Relaxed structures from a DFT study of interstitial Ti in LaAlO3 (R-3c)

They can include metastable forms and reference structures, such as a clean host or a free molecule. Learned potentials proposed many of the starting structures, and made any amorphous part.

A periodic cell (40 Al, 40 La, 120 O and 1 Ti atoms, atomic moments summing to 1.8 μB), relaxed in r2SCAN:
201
Lattice="-2.6844 -4.6495 13.1107 8.0532 7.7492 8.7405 -13.4219 1.5498 4.3702" pbc="T T T"
Al -0.009 0.002 0.082
O 1.459 2.448 3.229
La -5.365 0.014 3.265
O -2.774 0.014 3.27
La -0.006 -0.001 3.301
O -1.227 2.224 3.36
Al -8.043 1.577 4.368
Al -2.687 1.559 4.375
O -9.506 0.87 5.395
O -4.143 0.909 5.385
O 1.215 0.866 5.389
O -6.825 0.704 5.507
O -1.466 0.656 5.523
O -7.978 3.11 5.479
La -5.371 3.123 5.462
O -2.61 3.097 5.481
La -0.001 3.099 5.462
O 2.747 3.074 5.489
Al -5.366 0.085 6.532
Al -10.755 0.007 6.577
Al -0.004 0.009 6.562
Al 2.688 4.64 6.55
O -9.321 -0.645 7.611
O -3.933 -0.641 7.581
O -10.819 1.566 7.642
La -8.057 1.553 7.649
O -5.419 1.605 7.612
La -2.676 1.573 7.646
O -0.062 1.576 7.624
O -6.589 4.006 7.592
O -1.212 3.993 7.58
O 4.15 3.992 7.589
O -1.216 -0.828 7.733
O -6.686 -0.709 7.725
O -9.281 3.773 7.726
O -3.897 3.804 7.74
O 1.469 3.785 7.724
La 5.381 6.199 7.655
Al -2.64 -1.481 8.739
Al -10.743 3.097 8.748
Al -5.369 3.099 8.741
Al 0.005 3.103 8.734
Al -8.121 -1.51 8.776
O -6.841 2.395 9.742
O -4.129 -2.156 9.833
La -10.763 0.006 9.849
La -5.39 0.007 9.828
O -2.603 0.011 9.836
La 0.011 0.012 9.838
O -1.456 2.427 9.757
La -8.061 4.626 9.836
La -2.68 4.646 9.833
O 0.082 4.635 9.84
La 2.691 4.65 9.811
O -4.053 6.909 9.757
O 1.239 7.079 9.753
O 6.595 7.074 9.794
O -1.408 -2.405 9.904
O -13.365 -0.015 9.863
O -8.028 -0.011 9.88
O -9.525 2.207 9.903
O -4.149 2.193 9.891
O 1.227 2.204 9.883
O -5.319 4.594 9.871
O -1.416 6.844 9.872
O 3.919 6.857 9.879
Al -8.067 1.546 10.931
Al -2.686 1.543 10.921
Al 2.688 1.556 10.921
Al 0.017 6.193 10.905
Al 5.369 6.199 10.926
Al -5.411 -3.083 10.992
Al -5.371 6.114 10.95
O -1.224 0.882 11.947
O 1.462 5.54 11.925
O -3.921 -3.772 12.009
La -13.424 -1.55 12.03
La -2.676 -1.567 12.011
O -10.808 -1.538 12.014
La -8.068 -1.541 12.033
O -5.465 -1.541 12.026
O -0.045 -1.528 12.018
O -11.963 0.898 11.965
O -6.596 0.889 11.956
La -10.738 3.1 12.02
O -8.128 3.102 12.001
La -5.366 3.075 12.02
O -2.76 3.091 12.004
La -0.005 3.092 11.997
O 2.611 3.114 11.973
O -3.913 5.497 11.976
O -0.075 7.757 12.008
O -9.284 0.685 12.108
O -3.909 0.652 12.084
O 1.463 0.69 12.097
O -6.594 5.29 12.097
O -1.232 5.33 12.088
O 4.142 5.324 12.057
O -5.423 7.686 12.098
La -2.633 7.703 12.057
Al 2.694 4.648 13.03
Al -10.734 0.007 13.119
Al -5.372 -0.006 13.113
Al 0 0.001 13.112
Al -8.051 4.64 13.107
Al -2.695 4.624 13.115
O -12.173 -0.664 14.141
O -6.832 -0.659 14.142
O -1.463 -0.689 14.126
O 1.189 3.948 14.064
O -9.51 3.976 14.123
O -4.149 3.967 14.138
O 2.738 6.263 14.125
La -10.719 -3.094 14.203
O -7.982 -3.101 14.221
La -5.376 -3.101 14.221
O -2.611 -3.113 14.249
O -10.661 1.546 14.225
La -8.059 1.547 14.206
O -5.286 1.538 14.205
La -2.7 1.525 14.195
O 0.045 1.53 14.204
La 2.677 1.567 14.212
O 3.921 3.771 14.214
O -7.963 6.186 14.212
La -5.371 6.187 14.217
O -2.609 6.193 14.214
La 5.354 6.197 14.196
La -0.05 6.25 14.164
O -9.505 -0.885 14.265
O -4.148 -0.901 14.267
O -6.832 3.742 14.264
O -1.483 3.739 14.256
O -4.146 8.409 14.297
Al -2.687 -1.555 15.301
Al -13.361 -1.503 15.319
Al -8.053 -1.54 15.299
Al -5.37 3.09 15.294
Al -0.06 3.054 15.274
La 2.277 4.87 16.058
O -11.939 -2.187 16.337
O -6.59 -2.193 16.329
O -3.917 2.434 16.328
O 1.408 2.406 16.32
O -9.274 2.451 16.326
O 5.422 4.729 16.285
O -6.603 7.092 16.343
La -10.722 0.026 16.398
O -8.137 0.012 16.388
La -5.362 0.002 16.386
O -2.76 0.004 16.369
La -0.008 -0.009 16.386
La -2.704 4.643 16.39
La -8.046 4.651 16.37
O -5.44 4.651 16.373
O -0.15 4.671 16.364
O -14.611 -2.397 16.529
O -9.274 -2.416 16.455
O -6.589 2.209 16.451
O -1.249 2.215 16.453
O -3.923 6.869 16.47
Al -2.688 1.544 17.475
Al 2.64 1.482 17.484
Al -8.049 1.557 17.48
Ti 4.027 3.875 17.481
Al -5.373 6.194 17.486
O 1.216 0.828 18.49
O -9.513 0.897 18.509
O -4.138 0.865 18.485
O -6.813 5.501 18.476
O -1.484 5.529 18.507
La -13.416 -1.541 18.596
O -12.198 0.67 18.647
O -6.825 0.661 18.637
O -1.458 0.653 18.629
O -7.957 3.092 18.567
La -5.354 3.091 18.561
O -2.614 3.088 18.58
La 0.001 3.101 18.565
O -4.149 5.305 18.641
O 1.206 5.336 18.63
O 2.631 3.021 18.678
Al -8.01 4.633 19.601
Al -10.736 0.008 19.672
Al -5.356 0.003 19.662
Al -2.685 4.65 19.667
La -2.661 1.544 20.744
O -5.395 1.561 20.713
O -0.058 1.564 20.73
O -6.576 3.964 20.705
O -1.22 3.996 20.693
O -10.819 1.54 20.757
La -8.033 1.542 20.765
O -9.293 3.706 20.759
O -3.885 3.772 20.828
O 1.445 3.799 20.857
Al -5.301 3.061 21.818
Al 0.004 3.104 21.848
O -9.489 2.19 23.012
O -5.219 4.629 22.97
La -7.645 4.429 23.276

A periodic cell (16 Al, 16 La, 48 O and 1 Ti atoms, atomic moments summing to 1.8 μB), relaxed in r2SCAN:
81
Lattice="-5.3688 3.0997 8.7405 -5.3688 -3.0997 -8.7405 0 -6.1993 8.7405" pbc="T T T"
La -5.359 -3.099 -5.473
O -6.631 -2.305 -3.415
O -5.369 -4.687 -3.289
O -3.923 -2.501 -3.297
Al -5.4 -3.177 -2.218
Ti -4.021 -0.794 -2.218
O -6.815 -3.849 -1.218
La -5.365 -6.22 -1.126
La -8.04 -1.571 -1.132
O -5.469 -1.614 -1.065
O -4.113 -3.953 -1.021
La -2.277 -1.797 -0.797
Al -5.399 -0.003 0.021
O -6.59 -5.4 0.932
La -5.353 -3.11 1.049
O -3.918 -0.754 0.993
O -9.258 -0.725 0.969
O -5.351 -7.778 1.071
O -3.915 -5.526 1.143
O -8.037 -3.129 1.071
O -2.661 -3.193 1.15
O -1.191 -0.857 1.197
O -6.604 -0.845 1.157
Al -5.36 -6.223 2.091
Al -8.042 -1.552 2.151
Al -2.685 -1.571 2.214
O -6.854 -6.935 3.108
La -8.109 -4.63 3.21
O -5.386 -4.599 3.155
O -9.5 -2.272 3.165
O -4.131 -2.266 3.161
O -8.044 -0.005 3.221
La -5.366 -0.021 3.242
O -2.694 -0.015 3.232
O -4.127 -7.037 3.311
La -2.694 -4.681 3.257
O -6.815 -2.361 3.332
O -1.456 -2.392 3.373
Al -5.359 -3.055 4.315
Al -8.015 1.511 4.284
Al -2.732 1.495 4.317
La -5.767 -5.997 5.102
O -9.313 -3.826 5.347
O -3.932 -3.838 5.326
O -6.588 0.791 5.347
O -8.153 -6.219 5.44
O -2.574 -6.175 5.368
La -8.04 -1.575 5.436
O -5.317 -1.56 5.412
La -2.679 -1.569 5.431
O -1.229 -3.941 5.523
O -6.677 -3.822 5.52
O -3.908 0.673 5.504
Al -2.644 -4.614 6.523
Al -5.307 -0.054 6.494
Al -8.107 -4.638 6.551
O -9.505 -5.365 7.542
O -6.737 -0.871 7.525
O -4.122 -5.289 7.603
O -8.098 -3.133 7.634
La -5.373 -3.116 7.61
O -2.675 -3.103 7.593
O -5.262 1.526 7.605
O -6.826 -5.482 7.697
O -1.414 -5.486 7.72
O -4.101 -0.865 7.699
Al -10.682 -6.188 8.727
Al -8.055 -1.638 8.73
Al -2.667 -1.579 8.695
O -6.599 -2.329 9.714
La -8.048 -4.67 9.804
O -5.369 -4.686 9.824
La -2.685 -4.691 9.777
La -5.304 -0.062 9.837
O -3.914 -2.419 9.881
Al -5.372 -3.138 10.895
O -6.809 -3.846 11.888
O -5.377 -1.563 11.976
O -4.155 -3.967 12.076
Al -5.378 -0.012 13.091
La -5.374 -3.12 14.178

A periodic cell (40 Al, 40 La, 120 O and 1 Ti atoms, atomic moments summing to 1.8 μB), relaxed in r2SCAN:
201
Lattice="-2.6844 -4.6495 13.1107 8.0532 7.7492 8.7405 -13.4219 1.5498 4.3702" pbc="T T T"
O -2.778 0.036 3.24
La -5.364 0.022 3.274
La 0.003 -0.001 3.27
O 1.247 2.345 3.409
Al -8.056 1.556 4.377
Al -2.674 1.552 4.366
O -1.232 0.747 5.315
O -6.607 0.764 5.328
La -2.682 -1.529 5.464
O -7.981 3.047 5.516
La -5.363 3.087 5.476
O -2.552 3.065 5.478
La 0.022 3.09 5.455
O 2.796 3.077 5.488
O -9.302 0.739 5.569
O -3.914 0.76 5.579
Al 0.007 0.001 6.55
Al -2.609 4.61 6.522
Al 2.689 4.654 6.549
Al -10.745 -0.002 6.563
Al -5.369 -0.001 6.557
O -6.824 -0.761 7.534
O -1.436 -0.74 7.543
O -9.501 3.874 7.543
O 1.262 3.903 7.542
O -5.478 1.542 7.625
La -2.67 1.54 7.647
O -10.849 1.567 7.62
O -0.089 1.568 7.605
O -4.039 3.783 7.563
La -8.058 1.528 7.652
La 5.37 6.199 7.659
O -4.131 -0.765 7.786
O -9.506 -0.748 7.797
O -6.793 3.861 7.789
O -1.4 3.876 7.766
O 3.941 3.905 7.771
Al -2.681 -1.557 8.736
Al -10.733 3.094 8.738
Al 0.019 3.09 8.722
Al 8.05 7.744 8.745
Al -5.374 3.017 8.766
O -1.239 -2.357 9.688
O -9.292 2.297 9.695
O -3.934 2.259 9.712
O 1.441 2.294 9.668
O -1.216 6.978 9.717
O 4.132 6.963 9.692
La -10.742 0.001 9.841
La -5.376 -0.024 9.84
La -0.009 -0.01 9.816
La -8.039 4.653 9.835
La 2.686 4.665 9.816
O -3.925 -2.379 9.926
O -13.311 -0.017 9.863
O -7.959 -0.036 9.873
O -2.59 -0.044 9.865
O -11.97 2.304 9.939
O -6.61 2.262 9.945
O -1.25 2.299 9.931
La -2.625 4.608 9.867
O 0.088 4.622 9.872
O 1.451 6.95 9.931
O 6.81 6.94 9.941
O -5.274 4.558 9.952
O -3.893 6.95 9.976
Al -8.052 1.541 10.925
Al -2.698 1.523 10.927
Al 0.014 6.225 10.927
Al 5.368 6.207 10.929
Al -5.379 6.199 11.004
O -9.495 0.809 11.912
O -4.136 0.798 11.922
O 1.209 0.797 11.877
O 2.59 3.19 11.902
O -1.434 5.448 11.923
O 3.926 5.486 11.908
La -2.698 -1.573 12.01
La -13.405 -1.536 12.023
O -10.823 -1.512 11.983
La -8.051 -1.549 12.018
O -5.457 -1.525 11.968
O -0.113 -1.531 11.963
La -10.72 3.102 11.994
O -8.136 3.125 11.974
La -5.371 3.083 12.037
O -2.773 3.125 11.983
La -0.058 3.14 11.988
O -6.806 5.451 11.953
O -5.46 7.773 12.007
La -2.674 7.756 12.037
O -0.095 7.791 11.989
O -12.177 0.793 12.148
O -1.469 0.769 12.136
O 1.25 5.488 12.142
O -4.132 -3.859 12.16
O -6.817 0.785 12.162
O -4.126 5.452 12.186
Al -10.734 0.004 13.108
Al -5.37 -0.009 13.111
Al -0.067 -0.045 13.091
Al -8.053 4.649 13.112
Al -2.703 4.658 13.132
Al 2.689 4.731 13.087
La 2.282 1.78 13.871
O -9.289 -0.791 14.064
O -3.933 -0.807 14.062
O -6.626 3.843 14.082
O -1.285 3.872 14.088
O 4.109 3.886 14.064
O -3.929 8.504 14.075
La -10.723 -3.079 14.215
La -5.372 -3.101 14.204
O -2.599 -3.139 14.241
O -10.646 1.525 14.217
La -8.053 1.549 14.194
O -5.278 1.516 14.241
La -2.696 1.547 14.207
O -0.073 1.523 14.245
O -7.971 6.174 14.25
La -5.387 6.196 14.23
O -2.595 6.179 14.249
La -0.014 6.207 14.206
O 2.793 6.206 14.228
O -7.965 -3.124 14.256
O -11.975 -0.798 14.306
O -6.601 -0.826 14.294
O -1.265 -0.841 14.284
O -9.301 3.847 14.27
O -3.946 3.845 14.312
O 1.355 3.965 14.291
Al -10.727 3.099 15.22
Al -13.422 -1.551 15.297
Al -2.688 -1.559 15.287
Al -8.045 -1.544 15.295
Al -5.375 3.095 15.304
Al -0.075 3.138 15.332
O -14.868 -2.303 16.287
O -9.497 -2.271 16.298
O -4.123 -2.296 16.277
O -8.111 0.03 16.32
O -2.765 0.031 16.329
O -6.797 2.339 16.279
O -1.469 2.38 16.317
O 5.297 4.7 16.339
O -4.136 6.995 16.285
La -10.733 0.016 16.397
La -5.35 -0.008 16.375
La -0.009 -0.003 16.372
O 3.934 2.476 16.391
La -8.068 4.644 16.389
O -5.481 4.672 16.366
La -2.706 4.657 16.4
O -0.132 4.683 16.375
La 2.679 4.66 16.376
O -12.182 -2.294 16.536
O -6.809 -2.302 16.532
O -9.481 2.348 16.465
O -4.132 2.345 16.534
O 1.223 2.358 16.508
O -6.814 7.002 16.529
Al -8.013 1.525 17.416
Al -2.685 1.549 17.482
Al 2.645 1.573 17.548
Al -5.373 6.204 17.486
Al -0.011 6.197 17.488
O -12.024 0.739 18.437
O -1.237 0.754 18.43
O -3.931 5.404 18.446
O 1.441 5.4 18.432
O -6.591 0.741 18.457
O -7.891 3.124 18.544
La -13.439 -1.564 18.571
O -9.301 0.622 18.575
O -3.9 0.718 18.648
La -5.359 3.101 18.591
O -2.604 3.067 18.636
La -0.017 3.109 18.59
O 2.742 3.07 18.644
O 1.427 0.76 18.685
O -6.606 5.424 18.681
O -1.247 5.395 18.687
Al -10.776 -0.07 19.665
Ti -9.396 2.325 19.667
Al 2.676 4.643 19.669
Al -8.015 4.719 19.67
Al -2.68 4.658 19.677
O -5.296 1.575 20.719
O -0.092 1.583 20.724
O -4.104 3.94 20.68
O 1.232 3.925 20.671
O -10.899 1.524 20.79
La -2.671 1.551 20.758
O -6.766 3.91 20.898
O -1.436 3.906 20.903
La -7.651 1.319 21.094
Al -5.302 3.144 21.874
Al 0 3.109 21.854
O -9.309 2.301 22.87
La -8.057 4.633 22.94
O -5.255 4.629 23.001

A periodic cell (40 Al, 40 La and 120 O atoms), relaxed in r2SCAN:
200
Lattice="-2.6844 -4.6495 13.1107 8.0532 7.7492 8.7405 -13.4219 1.5498 4.3702" pbc="T T T"
Al -0.001 0 -0.001
O -2.839 0.025 3.243
La 0.002 -0.001 3.275
O 1.265 2.393 3.42
Al -8.053 1.55 4.37
Al -2.684 1.55 4.371
O -6.632 0.706 5.318
O -1.263 0.707 5.318
La -2.686 -1.549 5.466
O -7.896 3.075 5.497
La -5.368 3.1 5.466
O -2.528 3.075 5.498
La 0.001 3.101 5.467
O 2.842 3.076 5.497
O -9.316 0.796 5.575
O -3.947 0.793 5.572
Al -10.737 0 6.555
Al -5.369 0 6.555
Al 0 0.001 6.556
Al -2.684 4.65 6.555
Al 2.684 4.65 6.555
O -6.791 -0.792 7.538
O -1.422 -0.795 7.536
O -9.474 3.854 7.538
O -4.102 3.854 7.541
O 1.268 3.852 7.541
La -8.052 1.55 7.646
La -2.683 1.547 7.646
O -10.894 1.574 7.613
O -5.525 1.576 7.611
O -0.157 1.575 7.613
La 5.369 6.199 7.646
O -9.475 -0.706 7.792
O -4.106 -0.706 7.793
O -6.787 3.945 7.789
O -1.415 3.947 7.788
O 3.953 3.945 7.788
Al -8.054 -1.549 8.74
Al -2.684 -1.549 8.74
Al -10.737 3.1 8.741
Al -5.369 3.099 8.741
Al 0.001 3.1 8.741
O -1.263 -2.393 9.688
O -9.318 2.256 9.69
O -3.952 2.254 9.691
O 1.415 2.253 9.693
O -1.267 6.903 9.691
O 4.103 6.905 9.69
La -10.74 0.001 9.835
La -5.368 0.001 9.838
La 0 0 9.837
La -2.685 4.65 9.836
La -8.054 4.651 9.835
La 2.683 4.651 9.833
O -3.946 -2.304 9.945
O -13.266 -0.024 9.867
O -7.898 -0.024 9.867
O -2.527 -0.024 9.868
O -12.001 2.345 9.944
O -6.633 2.345 9.943
O -1.267 2.348 9.941
O -5.213 4.624 9.869
O 0.158 4.625 9.868
O -3.951 6.995 9.939
O 1.42 6.996 9.943
O 6.79 6.993 9.943
Al -5.368 -3.099 10.925
Al 2.684 1.55 10.926
Al -8.053 1.55 10.926
Al -2.685 1.55 10.926
Al -5.368 6.199 10.925
Al 0 6.199 10.926
Al 5.369 6.199 10.925
O -9.474 0.756 11.908
O -4.104 0.754 11.909
O 1.267 0.754 11.912
O -6.786 5.403 11.91
O -1.418 5.402 11.91
O 3.948 5.404 11.909
La -8.053 -1.551 12.016
O -10.893 -1.524 11.984
O -5.525 -1.526 11.983
La -2.683 -1.549 12.017
O -0.157 -1.524 11.983
La -10.736 3.098 12.018
O -8.208 3.125 11.982
La -5.368 3.098 12.017
O -2.842 3.124 11.984
La 0.001 3.099 12.017
O 2.529 3.126 11.982
La -2.686 7.747 12.012
La 2.685 7.748 12.015
O -5.525 7.774 11.982
O -0.158 7.774 11.983
O -4.105 -3.806 12.162
O -12.158 0.843 12.162
O -6.788 0.844 12.161
O -1.418 0.847 12.16
O -4.101 5.496 12.159
O 1.267 5.495 12.16
Al -10.737 0 13.112
Al -5.369 0 13.111
Al 0 0 13.111
Al -8.053 4.649 13.111
Al -2.685 4.649 13.11
Al 2.684 4.65 13.111
O -9.316 -0.844 14.059
O -3.95 -0.844 14.061
O -6.637 3.804 14.063
O -1.269 3.803 14.063
O 4.103 3.804 14.062
O -3.948 8.457 14.059
La -10.738 -3.1 14.205
O -7.897 -3.124 14.238
La -5.37 -3.099 14.206
O -2.529 -3.124 14.237
O -10.581 1.525 14.239
La -8.053 1.55 14.207
O -5.212 1.526 14.236
O 0.156 1.524 14.24
La -2.685 1.551 14.205
La 2.684 1.551 14.207
O -7.899 6.174 14.239
La -5.37 6.201 14.204
O -2.528 6.175 14.238
La -0.003 6.201 14.205
O 2.84 6.174 14.24
O -11.999 -0.758 14.313
O -6.632 -0.755 14.314
O -1.265 -0.755 14.312
O -9.321 3.897 14.311
O -3.952 3.897 14.31
O 1.419 3.895 14.311
Al -13.422 -1.549 15.296
Al -8.053 -1.55 15.296
Al -2.685 -1.55 15.296
Al -5.369 3.1 15.296
Al 0 3.1 15.296
O -14.845 -2.342 16.278
O -9.476 -2.345 16.277
O -4.106 -2.343 16.279
O -6.786 2.303 16.281
O -1.418 2.303 16.28
O 3.95 2.304 16.28
O -4.106 6.954 16.277
La -10.734 -0.003 16.387
O -8.209 0.025 16.354
La -5.367 0.001 16.387
O -2.84 0.026 16.353
La -0.001 -0.001 16.388
La -8.052 4.647 16.385
La -2.684 4.649 16.385
La 2.685 4.649 16.385
O -5.526 4.674 16.355
O -0.155 4.674 16.353
O 5.212 4.675 16.354
O -12.159 -2.257 16.534
O -6.789 -2.257 16.532
O -9.47 2.396 16.53
O -4.1 2.396 16.527
O 1.268 2.396 16.529
O -6.789 7.043 16.531
Al 2.684 1.55 17.48
Al -8.052 1.55 17.482
Al -2.684 1.55 17.481
Al -5.37 6.2 17.48
O -12.004 0.705 18.432
O -6.637 0.703 18.433
O -1.269 0.704 18.434
O -3.95 5.356 18.431
O 1.421 5.357 18.429
La -13.423 -1.548 18.577
O -7.895 3.075 18.609
La -5.368 3.102 18.575
O -2.53 3.075 18.609
La -0.002 3.1 18.575
O 2.841 3.075 18.608
O -9.319 0.796 18.682
O -3.951 0.798 18.681
O 1.418 0.797 18.681
O -6.633 5.445 18.683
O -1.263 5.444 18.683
Al -10.738 0 19.666
Al -8.053 4.649 19.667
Al -2.684 4.65 19.666
O -4.104 3.855 20.649
O 1.263 3.855 20.647
O -10.895 1.574 20.724
O -5.524 1.575 20.723
O -0.157 1.574 20.726
La -8.05 1.547 20.758
La -2.683 1.55 20.756
La -5.368 6.198 20.756
O -6.787 3.945 20.901
O -1.42 3.944 20.901
Al -5.369 3.1 21.851
Al 0 3.1 21.851
O -9.321 2.254 22.803
La -8.056 4.653 22.944
O -5.212 4.624 22.98

A periodic cell (16 Al, 16 La, 48 O and 1 Ti atoms, charge +1, atomic moments summing to 2.8 μB), relaxed in r2SCAN:
81
Lattice="-5.3688 3.0997 8.7405 -5.3688 -3.0997 -8.7405 0 -6.1993 8.7405" pbc="T T T"
La -5.395 -3.111 -5.477
Al -2.723 -1.585 -4.389
O -6.713 -2.425 -3.422
O -4.004 -2.386 -3.272
O -5.284 -4.727 -3.209
Al -5.359 -3.133 -2.261
La -8.48 -1.338 -1.413
O -5.417 -1.455 -1.263
O -6.779 -3.95 -1.206
La -5.397 -6.201 -1.105
La -2.736 -1.57 -1.107
O -4.08 -3.807 -0.986
Ti -6.739 -2.339 -0.018
O -9.397 -0.868 0.945
O -6.677 -5.537 0.964
O -3.997 -0.893 0.967
O -3.961 -5.523 1.135
O -1.322 -0.832 1.096
O -5.294 -7.834 1.17
O -8.063 -3.222 1.227
O -2.568 -3.203 1.206
O -6.699 -0.726 1.167
La -4.997 -3.331 1.371
Al -5.394 -6.273 2.187
Al -8.119 -1.541 2.222
Al -2.661 -1.531 2.186
O -2.802 0.063 3.146
O -6.785 -6.976 3.204
O -9.474 -2.289 3.233
O -8.195 0.051 3.171
La -8.071 -4.671 3.264
O -5.477 -4.665 3.27
La -2.654 -4.708 3.33
O -4.043 -2.296 3.311
La -5.389 -0.018 3.256
O -4.099 -6.914 3.399
O -6.768 -2.249 3.385
O -1.393 -2.219 3.394
Al -0.017 -3.09 4.349
Al -5.397 -3.109 4.417
O -9.378 -3.956 5.304
O -4.006 -3.991 5.35
O -6.716 0.642 5.306
O -8.001 -6.207 5.43
La -5.409 -6.206 5.439
La -8.084 -1.559 5.44
La -2.721 -1.555 5.443
O -4.066 0.722 5.389
O -2.608 -6.277 5.536
O -6.691 -3.897 5.497
O -1.324 -3.93 5.469
O -5.307 -1.637 5.557
Al -8.082 -4.601 6.515
Al -5.447 -0.041 6.514
Al -2.72 -4.657 6.558
O -2.822 -3.051 7.541
O -8.181 -3.04 7.532
O -5.537 1.629 7.496
O -4.098 -5.393 7.604
O -9.515 -5.349 7.568
La -5.389 -3.121 7.631
O -6.784 -0.744 7.605
O -6.799 -5.335 7.738
O -4.111 -0.682 7.732
O -1.435 -5.321 7.769
Al -5.361 -6.151 8.721
Al -0.078 -6.181 8.739
Al -8.03 -1.592 8.702
Al -2.747 -1.623 8.721
O -6.673 -2.451 9.673
La -8.078 -4.674 9.81
La -2.72 -4.655 9.812
O -4.011 -2.382 9.836
La -5.37 -0.005 9.805
O -5.286 -4.722 9.9
Al -5.389 -3.117 10.884
O -5.501 -1.496 11.905
O -6.784 -3.843 11.974
O -4.104 -3.783 12.092
Al -2.712 -4.663 13.025
La -5.455 -3.067 14.114

A periodic cell (16 Al, 16 La, 48 O and 1 Ti atoms, charge +3, atomic moments summing to 1 μB), relaxed in r2SCAN:
81
Lattice="-5.3688 3.0997 8.7405 -5.3688 -3.0997 -8.7405 0 -6.1993 8.7405" pbc="T T T"
La -5.374 -3.094 -5.5
Al -5.34 -6.086 -4.43
Al -7.921 -1.612 -4.423
O -5.154 -4.496 -3.413
O -6.638 -2.31 -3.314
O -3.942 -2.077 -3.134
Al -5.336 -3.042 -2.209
O -6.749 -3.965 -1.2
O -4.025 -3.81 -1.057
La -8.035 -1.595 -1.08
La -2.678 -1.547 -1.076
O -5.521 -1.608 -1.006
La -5.312 -5.859 -0.812
Al -2.658 -4.614 0.045
Al -10.719 0.002 0.035
O -7.873 -3.06 1.037
O -2.559 -3.025 1.028
O -9.359 -0.84 0.97
O -5.121 -7.713 1.118
O -6.739 -5.479 1.079
La -5.366 -3.047 1.131
O -4.022 -0.778 1.08
O -1.315 -0.657 1.13
O -4.031 -5.253 1.209
O -6.694 -0.661 1.195
Al -5.33 -6.188 2.248
Al -8.067 -1.568 2.166
Al -2.646 -1.556 2.17
O -6.651 -7.091 3.203
O -9.379 -2.5 3.154
O -4.023 -2.425 3.215
La -5.336 -0.211 3.164
O -5.547 -4.671 3.321
La -8.046 -4.65 3.257
La -2.644 -4.64 3.311
O -6.711 -2.266 3.323
O -1.313 -2.326 3.261
O -8.284 -0.061 3.295
O -2.704 -0.077 3.314
O -3.947 -6.817 3.417
Al -8.066 1.459 4.315
Al -5.388 -3.142 4.386
O -6.707 0.573 5.348
O -8.024 -6.197 5.355
O -4.054 -4.003 5.393
La -5.445 -6.206 5.453
O -9.513 -3.84 5.545
O -6.788 -3.801 5.53
La -8.046 -1.558 5.464
O -5.24 -1.616 5.482
La -2.712 -1.507 5.464
O -3.902 0.658 5.524
O -2.107 -5.965 5.562
O -1.391 -3.463 5.649
Ti -0.325 -4.853 6.264
Al -8.094 -4.662 6.556
Al -2.874 -4.572 6.635
Al -5.39 -0.114 6.602
O -4.065 -5.602 7.52
O -9.573 -5.472 7.451
O -6.736 -0.893 7.589
O -5.551 1.552 7.584
O -6.813 -5.461 7.66
La -5.463 -3.095 7.654
O -2.995 -3.108 7.737
O -4.077 -0.703 7.748
O -1.362 -5.144 7.832
O -8.17 -3.146 7.761
Al -5.389 -6.206 8.713
Al -2.745 -1.537 8.761
O -5.273 -4.571 9.678
La -8.029 -4.658 9.833
La -5.374 0.022 9.801
La -2.709 -4.641 9.852
O -6.716 -2.306 9.876
O -4.052 -2.146 9.991
Al -5.376 -3.101 10.866
O -6.694 -4.105 11.882
O -3.942 -3.972 11.888
O -5.506 -1.684 12.274
La -5.235 -3.835 13.753
